Relaxed structures: BiSeO

In BiSeO, one O atom in 10 was replaced by N, F or P. All runs used one cell of 30 atoms, in which the atoms and the lattice relaxed.

N substituting for O in BiSeO (I4/mmm), 1 in 10, spin-polarized, relaxed in r2SCAN:
{"group": "I-4", "cell": {"a": 8.953, "c": 15.645}, "sites": [["Bi", "4e", 0, 0, 0.172], ["Bi", "8g", 0.0966, 0.2988, 0.3288], ["Bi", "8g", 0.097, 0.3085, 0.6709], ["N", "2d", 0, 0.5, 0.75], ["O", "2c", 0, 0.5, 0.25], ["O", "8g", 0.0992, 0.8062, 0.749], ["O", "8g", 0.1005, 0.7968, 0.2477], ["Se", "4e", 0, 0, 0.4261], ["Se", "8g", 0.0947, 0.3, 0.0732], ["Se", "8g", 0.0997, 0.3036, 0.9244]]}

N substituting for O in BiSeO (I4/mmm), 1 in 10, spin-polarized, relaxed in PBEsol:
{"group": "I-4", "cell": {"a": 8.905, "c": 15.423}, "sites": [["Bi", "4e", 0, 0, 0.1699], ["Bi", "8g", 0.0966, 0.2988, 0.3308], ["Bi", "8g", 0.0979, 0.3074, 0.6699], ["N", "2d", 0, 0.5, 0.75], ["O", "2c", 0, 0.5, 0.25], ["O", "8g", 0.0994, 0.8062, 0.749], ["O", "8g", 0.1016, 0.7972, 0.2478], ["Se", "4e", 0, 0, 0.4247], ["Se", "8g", 0.095, 0.2996, 0.0748], ["Se", "8g", 0.1, 0.3031, 0.9235]]}

F substituting for O in BiSeO (I4/mmm), 1 in 10, relaxed in r2SCAN:
{"group": "I-4", "cell": {"a": 8.984, "c": 15.455}, "sites": [["Bi", "4e", 0, 0, 0.1685], ["Bi", "8g", 0.1039, 0.2994, 0.3295], ["Bi", "8g", 0.1099, 0.2872, 0.6647], ["F", "2d", 0, 0.5, 0.75], ["O", "2c", 0, 0.5, 0.25], ["O", "8g", 0.0988, 0.7994, 0.2515], ["O", "8g", 0.1024, 0.7975, 0.7512], ["Se", "4e", 0, 0, 0.4221], ["Se", "8g", 0.0997, 0.2998, 0.9227], ["Se", "8g", 0.1028, 0.2984, 0.0754]]}

F substituting for O in BiSeO (I4/mmm), 1 in 10, relaxed in PBEsol:
{"group": "I-4", "cell": {"a": 8.935, "c": 15.288}, "sites": [["Bi", "4e", 0, 0, 0.1676], ["Bi", "8g", 0.1038, 0.3002, 0.331], ["Bi", "8g", 0.1076, 0.2879, 0.6637], ["F", "2d", 0, 0.5, 0.75], ["O", "2c", 0, 0.5, 0.25], ["O", "8g", 0.0979, 0.7998, 0.2515], ["O", "8g", 0.1005, 0.7961, 0.7508], ["Se", "4e", 0, 0, 0.4218], ["Se", "8g", 0.0988, 0.3004, 0.9217], ["Se", "8g", 0.1018, 0.3, 0.0766]]}

P substituting for O in BiSeO (I4/mmm), 1 in 10, relaxed in r2SCAN:
{"group": "I-4", "cell": {"a": 9.138, "c": 15.625}, "sites": [["Bi", "4f", 0, 0.5, 0.0822], ["Bi", "8g", 0.0961, 0.7948, 0.5741], ["Bi", "8g", 0.1365, 0.795, 0.9069], ["O", "2b", 0, 0, 0.5], ["O", "8g", 0.1057, 0.295, 0.5], ["O", "8g", 0.1171, 0.3228, 0.0089], ["P", "2a", 0, 0, 0], ["Se", "4f", 0, 0.5, 0.6749], ["Se", "8g", 0.0825, 0.7926, 0.3174], ["Se", "8g", 0.0964, 0.8128, 0.1678]]}

P substituting for O in BiSeO (I4/mmm), 1 in 10, relaxed in PBEsol:
{"group": "I-4", "cell": {"a": 9.059, "c": 15.379}, "sites": [["Bi", "4e", 0, 0, 0.168], ["Bi", "8g", 0.0974, 0.2964, 0.3275], ["Bi", "8g", 0.1303, 0.29, 0.6575], ["O", "2c", 0, 0.5, 0.25], ["O", "8g", 0.1042, 0.7947, 0.2489], ["O", "8g", 0.1102, 0.82, 0.7545], ["P", "2d", 0, 0.5, 0.75], ["Se", "4e", 0, 0, 0.4237], ["Se", "8g", 0.0855, 0.2948, 0.0691], ["Se", "8g", 0.0967, 0.3172, 0.9162]]}
